Relaxed structures: TaAu5

Films of TaAu5 with (10-10) faces were cut to different thicknesses. Each has the bulk's composition, and bare surfaces. Indices refer to the conventional cell of the ordered crystal (P-62m). On the hexagonal axes of the simpler crystal in which Ta and Au aren't told apart, (10-10) is of the type {11-20}. The in-plane lattice was held at the bulk's, and all atoms relaxed.

The (10-10) surface of TaAu5 (P-62m), 4.3 Å film, relaxed in r2SCAN:
6
Lattice="4.9626 0 0 0 4.8745 0 0 0 15.8458" pbc="T T F"
Au 0.116 0 6.505
Au 1.606 2.437 6.495
Ta 2.503 0 7.923
Au 3.979 2.437 7.923
Au 0.116 0 9.341
Au 1.606 2.437 9.35

The (10-10) surface of TaAu5 (P-62m), 4.3 Å film, relaxed in PBEsol:
6
Lattice="4.9311 0 0 0 4.8196 0 0 0 15.8458" pbc="T T F"
Au 0.11 0 6.516
Au 1.592 2.41 6.517
Ta 2.489 0 7.923
Au 3.971 2.41 7.923
Au 0.11 0 9.329
Au 1.592 2.41 9.329

The (10-10) surface of TaAu5 (P-62m), 8.5 Å film, relaxed in r2SCAN:
12
Lattice="4.9626 0 0 0 4.8745 0 0 0 20.1144" pbc="T T F"
Au 1.501 2.437 6.525
Au 0.129 0 6.606
Au 3.963 2.437 7.626
Ta 2.498 0 7.948
Au 1.801 2.437 9.347
Au 0.032 0 9.386
Au 2.513 0 10.729
Au 4.283 2.437 10.768
Ta 0.017 0 12.167
Au 1.482 2.437 12.488
Au 2.611 0 13.509
Au 3.983 2.437 13.589

The (10-10) surface of TaAu5 (P-62m), 8.5 Å film, relaxed in PBEsol:
12
Lattice="4.9311 0 0 0 4.8196 0 0 0 20.1144" pbc="T T F"
Au 0.119 0 6.618
Au 1.521 2.41 6.578
Au 3.967 2.41 7.71
Ta 2.485 0 7.951
Au 0.022 0 9.384
Au 1.749 2.41 9.362
Au 2.488 0 10.73
Au 4.214 2.41 10.753
Ta 0.019 0 12.163
Au 1.501 2.41 12.404
Au 2.584 0 13.497
Au 3.987 2.41 13.537

The (10-10) surface of TaAu5 (P-62m), 12.8 Å film, relaxed in r2SCAN:
18
Lattice="4.9626 0 0 0 4.8745 0 0 0 24.3831" pbc="T T F"
Au 1.492 2.437 6.472
Au 0.117 0 6.592
Au 3.951 2.437 7.605
Ta 2.489 0 7.95
Au 1.743 2.437 9.272
Au 0.018 0 9.383
Au 2.512 0 10.77
Au 4.219 2.437 10.787
Ta 0.028 0 12.192
Au 1.627 2.437 12.192
Au 2.512 0 13.613
Au 4.219 2.437 13.596
Au 0.018 0 15
Au 1.743 2.437 15.111
Ta 2.489 0 16.433
Au 3.951 2.437 16.778
Au 0.117 0 17.791
Au 1.492 2.437 17.911

The (10-10) surface of TaAu5 (P-62m), 12.8 Å film, relaxed in PBEsol:
18
Lattice="4.9311 0 0 0 4.8196 0 0 0 24.3831" pbc="T T F"
Au 1.516 2.41 6.543
Au 0.108 0 6.618
Au 3.959 2.41 7.706
Ta 2.479 0 7.962
Au 1.709 2.41 9.31
Au 0.011 0 9.392
Au 2.488 0 10.777
Au 4.175 2.41 10.796
Ta 0.02 0 12.192
Au 1.61 2.41 12.192
Au 2.488 0 13.606
Au 4.175 2.41 13.587
Au 0.011 0 14.991
Au 1.709 2.41 15.073
Ta 2.479 0 16.421
Au 3.959 2.41 16.677
Au 0.108 0 17.765
Au 1.516 2.41 17.841

The (10-10) surface of TaAu5 (P-62m), 17.1 Å film, relaxed in r2SCAN:
24
Lattice="4.9626 0 0 0 4.8745 0 0 0 28.6517" pbc="T T F"
Au 1.496 2.437 6.454
Au 0.125 0 6.581
Au 3.954 2.437 7.592
Ta 2.492 0 7.944
Au 1.741 2.437 9.251
Au 0.02 0 9.377
Au 4.215 2.437 10.745
Au 2.505 0 10.766
Ta 0.013 0 12.198
Au 1.598 2.437 12.177
Au 4.168 2.437 13.526
Au 2.487 0 13.615
Au 0.005 0 15.037
Au 1.686 2.437 15.126
Ta 2.494 0 16.454
Au 4.079 2.437 16.475
Au 0.023 0 17.886
Au 1.733 2.437 17.907
Au 2.501 0 19.275
Au 4.223 2.437 19.4
Ta 0.011 0 20.708
Au 1.473 2.437 21.06
Au 2.606 0 22.07
Au 3.978 2.437 22.198

The (10-10) surface of TaAu5 (P-62m), 17.1 Å film, relaxed in PBEsol:
24
Lattice="4.9311 0 0 0 4.8196 0 0 0 28.6517" pbc="T T F"
Au 1.516 2.41 6.542
Au 0.112 0 6.619
Au 3.959 2.41 7.706
Ta 2.479 0 7.966
Au 1.71 2.41 9.307
Au 0.012 0 9.396
Au 2.483 0 10.782
Au 4.175 2.41 10.775
Ta 0.008 0 12.205
Au 1.592 2.41 12.195
Au 4.142 2.41 13.54
Au 2.469 0 13.617
Au 0.003 0 15.034
Au 1.676 2.41 15.111
Ta 2.473 0 16.446
Au 4.058 2.41 16.456
Au 0.017 0 17.87
Au 1.709 2.41 17.877
Au 2.477 0 19.256
Au 4.175 2.41 19.345
Ta 0.014 0 20.685
Au 1.494 2.41 20.946
Au 2.577 0 22.033
Au 3.982 2.41 22.11
